Relaxed structures: Pb2HgSn3Se6

A uniaxial stress strained Pb2HgSn3Se6 along [010]. Positive strain is tensile. Indices refer to the conventional cell of the ordered crystal (C2/m). On the hexagonal axes of the simpler crystal in which Hg and Pb aren't told apart, [010] is of the type <11-20>. The atoms and the rest of the lattice relaxed, so that the only stress is the imposed one.

Pb2HgSn3Se6 (C2/m), relaxed in PBEsol:
{"group": "C2/m", "cell": {"a": 18.252, "b": 4.249, "c": 8.49, "beta": 104.36}, "sites": [["Hg", "2c", 0, 0, 0.5], ["Pb", "4i", 0.1634, 0.5, 0.8305], ["Se", "4i", 0.0058, 0.5, 0.2501], ["Se", "4i", 0.1558, 0, 0.5722], ["Se", "4i", 0.1661, 0, 0.0884], ["Sn", "2a", 0, 0, 0], ["Sn", "4i", 0.1656, 0.5, 0.3329]]}

Pb2HgSn3Se6 (C2/m), relaxed in HSE06:
{"group": "C2/m", "cell": {"a": 18.545, "b": 4.334, "c": 8.749, "beta": 105.81}, "sites": [["Hg", "2c", 0, 0, 0.5], ["Pb", "4i", 0.1626, 0.5, 0.8287], ["Se", "4i", 0.0081, 0.5, 0.2388], ["Se", "4i", 0.1444, 0, 0.5752], ["Se", "4i", 0.168, 0, 0.0955], ["Sn", "2a", 0, 0, 0], ["Sn", "4i", 0.1595, 0.5, 0.3279]]}

Pb2HgSn3Se6 (C2/m), -1% uniaxial strain along [010], relaxed in r2SCAN:
{"group": "C2/m", "cell": {"a": 18.555, "b": 4.29, "c": 8.781, "beta": 105.61}, "sites": [["Hg", "2c", 0, 0, 0.5], ["Pb", "4i", 0.1632, 0.5, 0.8308], ["Se", "4i", 0.0078, 0.5, 0.2401], ["Se", "4i", 0.1456, 0, 0.5732], ["Se", "4i", 0.1674, 0, 0.093], ["Sn", "2a", 0, 0, 0], ["Sn", "4i", 0.1597, 0.5, 0.331]]}

Pb2HgSn3Se6 (C2/m), -1% uniaxial strain along [010], relaxed in PBEsol:
{"group": "C2/m", "cell": {"a": 18.27, "b": 4.206, "c": 8.529, "beta": 104.27}, "sites": [["Hg", "2c", 0, 0, 0.5], ["Pb", "4i", 0.1636, 0.5, 0.8306], ["Se", "4i", 0.0054, 0.5, 0.251], ["Se", "4i", 0.1569, 0, 0.5725], ["Se", "4i", 0.1659, 0, 0.0882], ["Sn", "2a", 0, 0, 0], ["Sn", "4i", 0.1658, 0.5, 0.3333]]}

Pb2HgSn3Se6 (C2/m), -1% uniaxial strain along [010], relaxed in HSE06:
{"group": "C2/m", "cell": {"a": 18.553, "b": 4.288, "c": 8.788, "beta": 105.72}, "sites": [["Hg", "2c", 0, 0, 0.5], ["Pb", "4i", 0.1628, 0.5, 0.8297], ["Se", "4i", 0.0079, 0.5, 0.2394], ["Se", "4i", 0.1447, 0, 0.5737], ["Se", "4i", 0.1678, 0, 0.0938], ["Sn", "2a", 0, 0, 0], ["Sn", "4i", 0.1595, 0.5, 0.3291]]}

Pb2HgSn3Se6 (C2/m), -2% uniaxial strain along [010], relaxed in r2SCAN:
{"group": "C2/m", "cell": {"a": 18.566, "b": 4.246, "c": 8.823, "beta": 105.48}, "sites": [["Hg", "2c", 0, 0, 0.5], ["Pb", "4i", 0.1635, 0.5, 0.8321], ["Se", "4i", 0.0074, 0.5, 0.2406], ["Se", "4i", 0.146, 0, 0.5715], ["Se", "4i", 0.167, 0, 0.091], ["Sn", "2a", 0, 0, 0], ["Sn", "4i", 0.1595, 0.5, 0.332]]}

Pb2HgSn3Se6 (C2/m), -2% uniaxial strain along [010], relaxed in PBEsol:
{"group": "C2/m", "cell": {"a": 18.343, "b": 4.163, "c": 8.512, "beta": 103.75}, "sites": [["Hg", "2c", 0, 0, 0.5], ["Pb", "4i", 0.1638, 0.5, 0.8302], ["Se", "4i", 0.0039, 0.5, 0.2536], ["Se", "4i", 0.1624, 0, 0.5747], ["Se", "4i", 0.1653, 0, 0.0877], ["Sn", "2a", 0, 0, 0], ["Sn", "4i", 0.1667, 0.5, 0.3339]]}

Pb2HgSn3Se6 (C2/m), -2% uniaxial strain along [010], relaxed in HSE06:
{"group": "C2/m", "cell": {"a": 18.563, "b": 4.245, "c": 8.826, "beta": 105.6}, "sites": [["Hg", "2c", 0, 0, 0.5], ["Pb", "4i", 0.1632, 0.5, 0.8317], ["Se", "4i", 0.0076, 0.5, 0.24], ["Se", "4i", 0.1449, 0, 0.572], ["Se", "4i", 0.1675, 0, 0.0917], ["Sn", "2a", 0, 0, 0], ["Sn", "4i", 0.1592, 0.5, 0.3308]]}

Pb2HgSn3Se6 (C2/m), -3% uniaxial strain along [010], relaxed in r2SCAN:
{"group": "C2/m", "cell": {"a": 18.564, "b": 4.203, "c": 8.874, "beta": 105.43}, "sites": [["Hg", "2c", 0, 0, 0.5], ["Pb", "4i", 0.1637, 0.5, 0.8331], ["Se", "4i", 0.0073, 0.5, 0.2409], ["Se", "4i", 0.1461, 0, 0.5704], ["Se", "4i", 0.1669, 0, 0.0898], ["Sn", "2a", 0, 0, 0], ["Sn", "4i", 0.1595, 0.5, 0.333]]}

Pb2HgSn3Se6 (C2/m), -3% uniaxial strain along [010], relaxed in PBEsol:
{"group": "C2/m", "cell": {"a": 18.401, "b": 4.121, "c": 8.537, "beta": 103.6}, "sites": [["Hg", "2c", 0, 0, 0.5], ["Pb", "4i", 0.164, 0.5, 0.8307], ["Se", "4i", 0.003, 0.5, 0.2549], ["Se", "4i", 0.1648, 0, 0.0879], ["Se", "4i", 0.165, 0, 0.5761], ["Sn", "2a", 0, 0, 0], ["Sn", "4i", 0.167, 0.5, 0.3348]]}

Pb2HgSn3Se6 (C2/m), -3% uniaxial strain along [010], relaxed in HSE06:
{"group": "C2/m", "cell": {"a": 18.556, "b": 4.202, "c": 8.874, "beta": 105.5}, "sites": [["Hg", "2c", 0, 0, 0.5], ["Pb", "4i", 0.1635, 0.5, 0.833], ["Se", "4i", 0.0075, 0.5, 0.2405], ["Se", "4i", 0.1451, 0, 0.5704], ["Se", "4i", 0.1672, 0, 0.0899], ["Sn", "2a", 0, 0, 0], ["Sn", "4i", 0.1591, 0.5, 0.3322]]}

Pb2HgSn3Se6 (C2/m), -3% uniaxial strain along [010], other dimensions held, relaxed in r2SCAN (doubtful: two programs disagree under PBEsol):
{"group": "C2/m", "cell": {"a": 18.577, "b": 4.203, "c": 8.776, "beta": 106.08}, "sites": [["Hg", "2c", 0, 0, 0.5], ["Pb", "4i", 0.1633, 0.5, 0.8321], ["Se", "4i", 0.0076, 0.5, 0.2426], ["Se", "4i", 0.1469, 0, 0.5738], ["Se", "4i", 0.167, 0, 0.0936], ["Sn", "2a", 0, 0, 0], ["Sn", "4i", 0.1609, 0.5, 0.3337]]}

Pb2HgSn3Se6 (C2/m), -3% uniaxial strain along [010], other dimensions held, relaxed in PBEsol (doubtful: two programs disagree under PBEsol):
{"group": "C2/m", "cell": {"a": 18.251, "b": 4.121, "c": 8.491, "beta": 104.36}, "sites": [["Hg", "2c", 0, 0, 0.5], ["Pb", "4i", 0.1636, 0.5, 0.8302], ["Se", "4i", 0.0041, 0.5, 0.2536], ["Se", "4i", 0.1628, 0, 0.5746], ["Se", "4i", 0.1654, 0, 0.088], ["Sn", "2a", 0, 0, 0], ["Sn", "4i", 0.1672, 0.5, 0.334]]}

Pb2HgSn3Se6 (C2/m), -3% uniaxial strain along [010], other dimensions held, relaxed in HSE06:
{"group": "C2/m", "cell": {"a": 18.563, "b": 4.202, "c": 8.786, "beta": 106.12}, "sites": [["Hg", "2c", 0, 0, 0.5], ["Pb", "4i", 0.163, 0.5, 0.8317], ["Se", "4i", 0.0079, 0.5, 0.2421], ["Se", "4i", 0.1459, 0, 0.574], ["Se", "4i", 0.1674, 0, 0.094], ["Sn", "2a", 0, 0, 0], ["Sn", "4i", 0.1606, 0.5, 0.3326]]}
